Relaxed structures: PrH3O3

In PrH3O3, every Pr atom was replaced by Y, La, Sm or Dy. Each began in the structure of PrH3O3, and the atoms and the lattice relaxed within its symmetry.

SmH3O3 (P63/m), spin-polarized, relaxed in PBE (VASP):
{"group": "P6_3/m", "cell": {"a": 6.449, "c": 3.684}, "sites": [["H", "6h", 0.1392, 0.8605, 0.75], ["O", "6h", 0.0841, 0.3943, 0.75], ["Sm", "2c", "1/3", "2/3", 0.25]]}

DyH3O3 (P63/m), spin-polarized, relaxed in PBE (VASP):
{"group": "P6_3/m", "cell": {"a": 6.385, "c": 3.555}, "sites": [["Dy", "2c", "1/3", "2/3", 0.25], ["H", "6h", 0.1382, 0.8582, 0.75], ["O", "6h", 0.0866, 0.3973, 0.75]]}

YH3O3 (P63/m), held on the lattice of PrH3O3, relaxed in PBE (VASP):
{"group": "P6_3/m", "cell": {"a": 6.536, "c": 3.738}, "sites": [["H", "6h", 0.1329, 0.2865, 0.75], ["O", "6h", 0.0871, 0.4073, 0.75], ["Y", "2c", "1/3", "2/3", 0.25]]}
